Computed properties of Hf8W (I4/mmm)

Hf8W was derived from V8W (I4/mmm) by replacing V by Hf.

Structure relaxed by PBEsol in a DFT program. Relaxed separately: the machine-learned potential PET-OMAD-S and r2SCAN.

Computing times, on virtual CPUs of a shared AMD EPYC server
Method | k-points | One run
PBEsol | 11×11×11 | 1.8 min on 2 CPUs
r2SCAN | 11×11×11 | 2.1 min on 2 CPUs
PET-OMAD-S | n/a | under 1 s on 1 CPU
One run is the wall time to compute the 9-atom cell from scratch, at fixed geometry with those k-points, plus any analysis of its bands, orbitals and charges, which differs between methods.

A machine-learned potential finds that this structure, once disturbed, distorts and gains at least 47 meV per atom. The density of states is a broadened average over interpolated bands, and can be 20% or more from the value at the Fermi level itself.

Property | PBEsol | PET-OMAD-S | r2SCAN
Formation energy (eV/atom) | 0.139 | 0.146 | 0.173
Volume per atom (Å³) | 20.70 | 20.79 | 21.51
Density of states at E_F (states/eV per atom) | 1.53 | n/a | 1.48
Highest phonon at Γ (cm⁻¹) | 143 | 128 | 150

It has no band gap in PBEsol, and the states at the Fermi level are mainly Hf d.

At 0 K, PBEsol finds it unstable, with imaginary vibration at the zone centre (down to 49i cm⁻¹). In PBEsol it is unstable against its elements.

The crystal is tetragonal (I4/mmm). Its primitive cell in extended XYZ format, in Å:
9
Lattice="0 0 -3.3424 5.2788 -5.2788 -1.6712 -5.2788 -5.2788 1.6712" pbc="T T T"
Hf -1.622 -1.622 -1.671
Hf -3.657 -3.657 0
Hf 1.622 -1.622 -1.671
Hf 3.657 -3.657 -3.342
Hf -1.748 -5.279 -1.671
Hf 1.748 -5.279 -1.671
Hf 0 -7.027 0
Hf 0 -3.53 0
W 0 0 0